Relaxed structures: SiGe

Biaxial strain was applied to SiGe in the (001) plane. Positive strain is tensile. The atoms and the rest of the lattice relaxed, so that the only stress is the imposed one.

SiGe (F-43m), -1.5% biaxial strain in the (001) plane, relaxed in PBEsol (VASP):
{"group": "I-4m2", "cell": {"a": 3.858, "c": 5.601}, "sites": [["Ge", "2a", 0, 0, 0], ["Si", "2c", 0, 0.5, 0.25]]}

SiGe (F-43m), -0.75% biaxial strain in the (001) plane, relaxed in PBEsol (VASP):
{"group": "I-4m2", "cell": {"a": 3.887, "c": 5.57}, "sites": [["Ge", "2a", 0, 0, 0], ["Si", "2c", 0, 0.5, 0.25]]}

SiGe (F-43m), +0.75% biaxial strain in the (001) plane, relaxed in PBEsol (VASP):
{"group": "I-4m2", "cell": {"a": 3.946, "c": 5.507}, "sites": [["Ge", "2a", 0, 0, 0], ["Si", "2c", 0, 0.5, 0.25]]}

SiGe (F-43m), +1.5% biaxial strain in the (001) plane, relaxed in PBEsol (VASP):
{"group": "I-4m2", "cell": {"a": 3.975, "c": 5.475}, "sites": [["Ge", "2a", 0, 0, 0], ["Si", "2c", 0, 0.5, 0.25]]}

SiGe (F-43m), +1.5% biaxial strain in the (001) plane, relaxed in LDA (GPAW):
{"group": "I-4m2", "cell": {"a": 3.957, "c": 5.448}, "sites": [["Ge", "2a", 0, 0, 0], ["Si", "2d", 0, 0.5, 0.75]]}

SiGe (F-43m), +1.5% biaxial strain in the (001) plane, relaxed in r2SCAN (VASP):
{"group": "I-4m2", "cell": {"a": 3.979, "c": 5.485}, "sites": [["Ge", "2a", 0, 0, 0], ["Si", "2c", 0, 0.5, 0.25]]}

SiGe (F-43m), +1.5% biaxial strain in the (001) plane, other dimensions held, relaxed in PBEsol (VASP):
{"group": "I-4m2", "cell": {"a": 3.975, "c": 5.539}, "sites": [["Ge", "2a", 0, 0, 0], ["Si", "2c", 0, 0.5, 0.25]]}
